Orthorhombic Fe5Pt6Ni from first principles

The starting structure is a calculated one from the Alexandria database (agm006070159).

Structure relaxed by r2SCAN in the program VASP. Also run on that structure: TM (VASP). Relaxed separately: PBEsol (Quantum ESPRESSO) and the machine-learned potential PET-OMat-S.

Computing times, on virtual CPUs of a shared Intel Xeon server
Method | k-points | One run
r2SCAN (VASP) | 9×9×4 | not given
r2SCAN (GPAW) | 9×9×4 | 31 min on 8 CPUs
PBEsol (Quantum ESPRESSO) | 9×9×4 | not given
TM (VASP) | 9×9×4 | not given
PET-OMat-S | n/a | under 1 s on 1 CPU
PBEsol+DMFT (w2dynamics) | 10×10×6 | not given
One run is the wall time to compute the 12-atom cell from scratch, at fixed geometry with those k-points, plus any analysis of its bands, orbitals and charges, which differs between methods. DMFT's k-points and times are for primitive cells, which can have fewer atoms, and one run covers its bands and all the iterations of its loop.

r2SCAN tends to overstate a metal's moments. TM is Tao and Mo's meta-GGA, which comes from an expansion of the density matrix. The density of states is a broadened average over interpolated bands, and can be 20% or more from the value at the Fermi level itself. The spins were started parallel, and another order may lie lower.

data_Fe5Pt6Ni
_symmetry_space_group_name_H-M 'Cmmm'
_symmetry_Int_Tables_number 65
_cell_length_a 3.879
_cell_length_b 11.631
_cell_length_c 7.356
_cell_angle_alpha 90
_cell_angle_beta 90
_cell_angle_gamma 90
loop_
_atom_site_label
_atom_site_fract_x
_atom_site_fract_y
_atom_site_fract_z
Fe1 0 0 0
Fe2 0 0.3273 0
Fe3 0 0.3416 0.5
Ni1 0 0 0.5
Pt1 0 0.5 0.2462
Pt2 0 0.1664 0.2577

At 0 K, PET-OMat-S finds no imaginary vibration in a supercell of 48 atoms.

Property | r2SCAN | PBEsol | PET-OMat-S | TM
Formation energy (eV/atom) | −0.329 | −0.209 | −0.228 | n/a
Spin moment per atom (μB) | 1.63 | 1.47 | n/a | 1.55
Volume per atom (Å³) | 13.83 | 13.32 | 13.91 | n/a
Bulk modulus (GPa) | n/a | n/a | 194 | n/a
Density of states within 0.4 eV of E_F (states/eV per atom) | 0.61 | 0.84 | n/a | 0.76

It has no band gap in r2SCAN, and the states at the Fermi level are mainly Fe d and Pt d. Dynamical mean-field theory (PBEsol+DMFT in w2dynamics; U = 6.6 eV and J = 0.82 eV on Fe d; U = 8.5 eV and J = 0.93 eV on Ni d) describes the paramagnet at 600 K. Such results depend on U and J. The paramagnet is a bad metal, in which d electrons of Fe scatter too strongly to form quasiparticles, so it has no mass enhancement. It has unscreened d moments of up to 2.8 μB.